SrGeP2 (P3m1)

SrGeP2 was derived from EuGeP2 (P3m1; itself made from GaN by substitution) by replacing Eu by Sr.

Method
VASP relaxed the cell in PBEsol, with PBE PAW potentials (P, Ge_d, Sr_sv), a 500 eV cutoff, Gaussian smearing of 0.1 eV. That geometry also served for r2SCAN (VASP). A copy was also relaxed with the machine-learned potential PET-OMat-S.

Computing times, on virtual CPUs of a shared server
Method | k-points | One run
PBEsol (VASP) | 10×10×5 | 63 s on 1 CPU
r2SCAN (VASP) | 10×10×5 | 4.3 min on 1 CPU
PET-OMat-S | n/a | under 1 s on 1 CPU
One run is the wall time to compute the 4-atom cell from scratch, at fixed geometry with those k-points, plus any analysis of its bands, orbitals and charges, which differs between methods.

A machine-learned potential finds that this structure, once disturbed, distorts and gains at least 220 meV per atom. The density of states is a broadened average over interpolated bands, and can be 20% or more from the value at the Fermi level itself. The orbitals' densities at the program's own Fermi level add up to more than the PBEsol density of states. Two such values in three are over 10% too low, and some by half. The formation energy's elemental references include orthorhombic P. The Fermi velocity is from interpolated bands, which at times puts it 10 to 20% too low.

Structure
The crystal is trigonal (P3m1). Its primitive cell in fractional coordinates:
a, b, c = 4.07, 4.07, 7.752 Å; α, β, γ = 90°, 90°, 120°
P 0 0 0.9056
P 0.6667 0.3333 0.3119
Ge 0.6667 0.3333 0.0274
Sr 0 0 0.5051

Properties
Formation energy (eV/atom): PBEsol gives −0.105, PET-OMat-S gives −0.156
Volume per atom (Å³): PBEsol gives 27.80, PET-OMat-S gives 29.01
Density of states at E_F (states/eV per atom): PBEsol gives 0.41, r2SCAN gives 0.29
Mean Fermi velocity (10⁵ m/s): PBEsol gives 1.9, r2SCAN gives 1.9

It has no band gap in PBEsol, and the states at the Fermi level are mainly P p.

Stability
At 0 K, PET-OMat-S finds almost no stiffness against one strain.